Trigonal Mg2Ni2Nb2O9 from first principles

The starting structure is that of Mn2Zn2Nb2O9 (P3c1), with Mn replaced by Ni, and Zn replaced by Mg.

Method
VASP relaxed the atoms and the lattice in PBE+U, with PBE PAW potentials (O, Mg, Ni_pv, Nb_pv), a 520 eV cutoff, Gaussian smearing of 0.05 eV, U = 6.2 eV on Ni d and 5×5×2 k-points along the computed cell's own vectors. r2SCAN was run once at that geometry, with no U, from the same starting spins. The spins are collinear and spin–orbit coupling is left out, so no moment has an orbital part. An atom's moment is the part within a sphere round it, so the atoms' moments needn't add up to the cell's. In a test, such moments on V to Ni lay typically 0.2 to 0.4 μB from measured ordered moments. In a test, a search of spin orders like the one below ended with antiparallel spins for three in four known antiferromagnets, and with parallel ones for seven in eight ferromagnets.

Computing times, on virtual CPUs of a shared server
Method | k-points | Work | Runs | Total CPU time
PBE+U (VASP) | 5×5×2 | 1 cell of 30 atoms, relaxed | 6 | 2.6 h
r2SCAN (VASP) | 5×5×2 | 1 cell of 30 atoms, fixed geometry | 1 | 52 min
A total includes any relaxation, mostly from another method's geometry, and further runs for band edges, spin states, other properties or references, whose cells and meshes can differ.

The PBE+U formation energy is against the pure elements, each relaxed by the same method but with no U on Ni. It includes the fitted corrections of Wang et al. (2021) that the Materials Project uses: −0.687 eV for each O and −2.541 eV for each Ni. In a test on known compounds, such values lay typically 0.05 eV per atom from measured enthalpies, and over 0.18 in one case of ten. It doesn't show whether the crystal is stable against other compounds.

Results
Net spin moment of the 30-atom cell: PBE+U gives 0.00 μB, r2SCAN gives 0.00 μB
Formation energy: PBE+U gives −2.597 eV/atom
Volume: PBE+U gives 11.02 Å³ per atom

In PBE+U the state given has antiparallel spins that cancel, and a gap at the computed k-points. Its spins started with sizes of 3 μB on Ni. The crystal was first relaxed from a start with parallel spins, and two other patterns of signs were then tried at that geometry. The lower lay 5 meV per atom of Ni below the first state, so it was relaxed in its turn and is the one given. The first had parallel spins, with a net moment of 8.00 μB for this cell. So small a difference leaves the true order open. The relaxation kept the symmetry of the atoms and their starting spins. Any distortions of under 0.02 Å were then averaged out. The crystal started in the space group P3c1 and ended in P-3c1. That change may belong to this one state at 0 K, and need not be seen in a sample.

Structure
The crystal is trigonal (P-3c1). Its 30-atom cell in POSCAR format:
Mg2Ni2Nb2O9
1.0
5.2025 0 0
-2.6012 4.5055 0
0 0 14.1084
O Mg Ni Nb
18 4 4 4
Direct
0.677 0.6512 0.5872
0 0.7094 0.753
0.6512 0.9742 0.4189
0.323 0.3488 0.4189
0.9742 0.323 0.5872
0.7094 0.7094 0.253
0.0258 0.3488 0.9189
0.3488 0.0258 0.5872
0.3488 0.323 0.0872
0.0258 0.677 0.4189
0.6512 0.677 0.9189
0.677 0.0258 0.0872
0.7094 0 0.753
0.2906 0.2906 0.753
0.2906 0 0.253
0.9742 0.6512 0.0872
0 0.2906 0.253
0.323 0.9742 0.9189
0.6667 0.3333 0.6954
0.3333 0.6667 0.3106
0.3333 0.6667 0.8106
0.6667 0.3333 0.1954
0.3333 0.6667 0.0155
0.3333 0.6667 0.5155
0.6667 0.3333 0.9905
0.6667 0.3333 0.4905
0 0 0.6445
0 0 0.1445
0 0 0.8616
0 0 0.3616

Spin moments in μB, in the same order of atoms:
PBE+U: 0.00 0.00 0.00 0.00 0.00 0.00 0.00 0.00 0.00 0.00 0.00 0.00 0.00 0.00 0.00 0.00 0.00 0.00 0.00 0.00 0.00 0.00 1.79 −1.79 −1.79 1.79 0.01 −0.01 0.01 −0.01
r2SCAN: 0.00 0.00 0.00 0.00 0.00 0.00 0.00 0.00 0.00 0.00 0.00 0.00 0.00 0.00 0.00 0.00 0.00 0.00 0.00 0.00 0.00 0.00 1.67 −1.67 −1.67 1.67 0.01 −0.01 0.01 −0.01